Relaxed structures: LaPd2Ga

Films of LaPd2Ga were cut with (10-10) or (11-20) faces. Each has the bulk's composition, and bare surfaces. Indices refer to the conventional cell of the ordered crystal (R-3m). The in-plane lattice was held at the bulk's, and all atoms relaxed.

The (10-10) surface of LaPd2Ga (R-3m), 7.6 Å film, relaxed in r2SCAN:
24
Lattice="4.4154 0 0 0 14.7232 0 0 0 19.3262" pbc="T T F"
La 2.208 5.038 6.574
Pd 2.208 8.185 6.665
Ga 2.208 12.958 6.861
Pd 2.208 0.727 6.975
Pd 0 6.73 7.506
La 0 9.98 7.721
Ga 0 1.755 7.832
Pd 0 13.485 7.929
Pd 2.208 2.991 8.671
Pd 2.208 11.717 9.05
Ga 2.208 7.53 9.062
La 0 4.819 9.647
La 2.208 0.088 9.679
Pd 0 7.914 10.276
Ga 0 12.101 10.264
Pd 0 1.917 10.655
Pd 2.208 6.145 11.397
Ga 2.208 3.153 11.494
La 2.208 9.651 11.605
Pd 2.208 12.901 11.82
Pd 0 4.181 12.352
Ga 0 6.673 12.465
Pd 0 11.446 12.661
La 0 14.593 12.753

The (10-10) surface of LaPd2Ga (R-3m), 7.6 Å film, relaxed in PBEsol:
24
Lattice="4.3846 0 0 0 14.4535 0 0 0 19.3262" pbc="T T F"
La 2.192 4.966 6.62
Pd 2.192 8.028 6.65
Ga 2.192 12.683 6.851
Pd 2.192 0.712 6.989
Pd 0 6.65 7.551
La 0 9.81 7.703
Ga 0 1.72 7.856
Pd 0 13.23 7.934
Pd 2.192 2.941 8.706
Pd 2.192 11.462 9.048
Ga 2.192 7.414 9.059
La 2.192 0.057 9.658
La 0 4.76 9.668
Pd 0 7.81 10.278
Ga 0 11.857 10.267
Pd 0 1.877 10.62
Pd 2.192 6.041 11.393
Ga 2.192 3.098 11.47
La 2.192 9.462 11.623
Pd 2.192 12.621 11.776
Pd 0 4.106 12.338
Ga 0 6.588 12.475
Pd 0 11.243 12.676
La 0 14.305 12.706

The (11-20) surface of LaPd2Ga (R-3m), 13.1 Å film, relaxed in r2SCAN:
24
Lattice="7.0766 -0.0335 0 -1.5419 5.311 0 0 0 23.9573" pbc="T T F"
La 2.767 2.639 6.495
Pd 4.866 0.496 6.562
Ga -0.771 2.656 6.554
Pd 0.668 4.782 6.562
La 0 0 8.593
Ga 3.538 -0.017 8.668
Pd 4.894 2.271 8.722
Pd 0.641 3.006 8.722
Pd 4.878 0.424 10.87
La 2.767 2.639 10.925
Ga -0.771 2.656 10.868
Pd 0.657 4.854 10.87
La 0 0 13.032
Ga 3.538 -0.017 13.089
Pd 4.966 2.182 13.087
Pd 0.569 3.096 13.087
Pd 4.95 0.334 15.236
Pd 0.585 4.944 15.236
Ga -0.771 2.656 15.289
La 2.767 2.639 15.364
Ga 3.538 -0.017 17.403
Pd 4.978 2.109 17.395
Pd 0.557 3.168 17.395
La 0 0 17.463

The (11-20) surface of LaPd2Ga (R-3m), 13.1 Å film, relaxed in PBEsol:
24
Lattice="6.9889 0.0071 0 -1.4927 5.2337 0 0 0 23.9573" pbc="T T F"
La 2.748 2.62 6.525
Pd 4.818 0.506 6.595
Ga -0.746 2.617 6.572
Pd 0.678 4.735 6.595
La 0 0 8.613
Ga 3.494 0.004 8.694
Pd 4.837 2.277 8.74
Pd 0.659 2.963 8.74
Pd 4.833 0.434 10.877
Ga -0.746 2.617 10.877
La 2.748 2.62 10.936
Pd 0.663 4.807 10.877
La 0 0 13.022
Ga 3.494 0.004 13.081
Pd 4.904 2.193 13.08
Pd 0.592 3.047 13.08
Pd 4.9 0.35 15.217
Pd 0.596 4.891 15.217
Ga -0.746 2.617 15.263
La 2.748 2.62 15.345
La 0 0 17.432
Ga 3.494 0.004 17.385
Pd 4.919 2.122 17.363
Pd 0.577 3.119 17.363
